Orthorhombic HMnSe2 from first principles

This crystal was built from HFeO2 (Cmcm) by replacing O by Se, then replacing Fe by Mn.

Structure relaxed by PBEsol in the program VASP. Relaxed separately: the machine-learned potential PET-OMat-S.

Computing times, on virtual CPUs of a shared Intel Xeon server
Method | k-points | One run
PBEsol (VASP) | 10×8×10 | 2.9 min on 6 CPUs
PET-OMat-S | n/a | under 1 s on 1 CPU
One run is the wall time to compute the 8-atom cell from scratch, at fixed geometry with those k-points, plus any analysis of its bands, orbitals and charges, which differs between methods.

A machine-learned potential finds that this structure, once disturbed, distorts and gains at least 42 meV per atom. The formation energy's elemental references include antiferromagnetic fcc Mn. Bulk HMnSe2 was computed with parallel spins. At its relaxed geometry under PBEsol, one antiparallel start ends about 45 meV per magnetic atom higher, and no other order was tried.

The crystal is orthorhombic (Cmcm). Its primitive cell in JSON:
{"lattice_angstrom": [[3.5428, 0.0, 0.0], [0.0, 0.0, 5.1214], [1.7714, -7.5238, 0.0]], "species": ["H", "H", "Se", "Se", "Se", "Se", "Mn", "Mn"], "fractional": [[0.0, 0.0, 0.0], [0.0, 0.5, 0.0], [0.6955, 0.25, 0.609], [0.3045, 0.75, 0.391], [0.9206, 0.25, 0.1588], [0.0794, 0.75, 0.8412], [0.3087, 0.25, 0.3826], [0.6913, 0.75, 0.6174]]}

At 0 K, PET-OMat-S finds it unstable, with imaginary vibration at the zone centre (down to 704i cm⁻¹).

Property | Method and value
Formation energy (eV/atom) | PBEsol gives −0.208, PET-OMat-S gives −0.249
Spin moment per atom (μB) | PBEsol gives 0.79
Volume per atom (Å³) | PBEsol gives 17.06, PET-OMat-S gives 19.15
Bulk modulus (GPa) | PET-OMat-S gives 40

It has no band gap in PBEsol, and the states at the Fermi level are mainly Mn d.